FePdB2 (I-4m2)

This crystal was built from FeCoB2 (I-4m2; itself made from FeB by substitution) by replacing Co by Pd.

We optimised the atoms and lattice with plane-wave PBEsol in VASP, keeping the symmetry. We then ran SCAN (VASP) on the result. For comparison we relaxed it with the machine-learned potential MACE-MPA-0.

Computing times, on virtual CPUs of a shared server
Method | k-points | One run
PBEsol (VASP) | 12×12×12 | 3.4 min on 8 CPUs
SCAN (VASP) | 12×12×12 | 30 min on 8 CPUs
MACE-MPA-0 | n/a | under 1 s on 1 CPU
One run is the wall time to compute the 8-atom cell from scratch, at fixed geometry with those k-points, plus any analysis of its bands, orbitals and charges, which differs between methods.

The density of states is a broadened average over interpolated bands, and can be 20% or more from the value at the Fermi level itself. Bulk FePdB2 was computed with parallel spins. At its relaxed geometry under PBEsol, one antiparallel start ends within 15 meV per magnetic atom, so the true order is left open.

The crystal is tetragonal, I-4m2 (No. 119), with a = 3.042 Å, c = 15.442 Å. Its sites are B 4e (0, 0, 0.3563), 4f (0, 1/2, 0.0781); Fe 4f (1/2, 0, 0.0520); Pd 4e (0, 0, 0.1936).

Property | PBEsol | MACE-MPA-0 | SCAN
Formation energy (eV/atom) | −0.217 | −0.077 | n/a
Spin moment per atom (μB) | 0.19 | n/a | 0.33
Volume per atom (Å³) | 8.93 | 9.22 | n/a
Bulk modulus (GPa) | n/a | 221 | n/a
Density of states at E_F (states/eV per atom) | 0.63 | n/a | 0.32

It has no band gap in PBEsol, and the states at the Fermi level are mainly Fe d.

At 0 K, MACE-MPA-0 finds it unstable, with imaginary vibration in a supercell of 32 atoms (down to 38i cm⁻¹).